Relaxed structures: HfTiN

A uniaxial stress strained HfTiN along [010]. Positive strain is tensile. Indices refer to the conventional cell of the ordered crystal (Pmn21). On the tetragonal axes of the simpler crystal in which Ti and Hf aren't told apart, [010] is of the type <100>. The atoms and the rest of the lattice relaxed, so that the only stress is the imposed one.

HfTiN (Pmn21), +1.2% uniaxial strain along [010], relaxed in PBE (VASP):
{"group": "Pmn2_1", "cell": {"a": 3.142, "b": 5.269, "c": 5.077}, "sites": [["Hf", "2a", 0, 0.4338, 0.2748], ["N", "2a", 0, 0.7691, 0.0043], ["Ti", "2a", 0, 0.0671, 0.7208]]}

HfTiN (Pmn21), +2.4% uniaxial strain along [010], relaxed in PBE (VASP):
{"group": "Pmn2_1", "cell": {"a": 3.135, "b": 5.332, "c": 5.044}, "sites": [["Hf", "2a", 0, 0.4296, 0.2708], ["N", "2a", 0, 0.769, 0.0047], ["Ti", "2a", 0, 0.0715, 0.7245]]}

HfTiN (Pmn21), +3.6% uniaxial strain along [010], relaxed in PBE (VASP):
{"group": "Pmn2_1", "cell": {"a": 3.128, "b": 5.394, "c": 5.016}, "sites": [["Hf", "2a", 0, 0.4263, 0.2676], ["N", "2a", 0, 0.7688, 0.005], ["Ti", "2a", 0, 0.075, 0.7274]]}

HfTiN (Pmn21), +3.6% uniaxial strain along [010], other dimensions held, relaxed in PBE (VASP):
{"group": "Pmn2_1", "cell": {"a": 3.149, "b": 5.394, "c": 5.115}, "sites": [["Hf", "2a", 0, 0.4305, 0.2736], ["N", "2a", 0, 0.7684, 0.0046], ["Ti", "2a", 0, 0.0713, 0.7218]]}
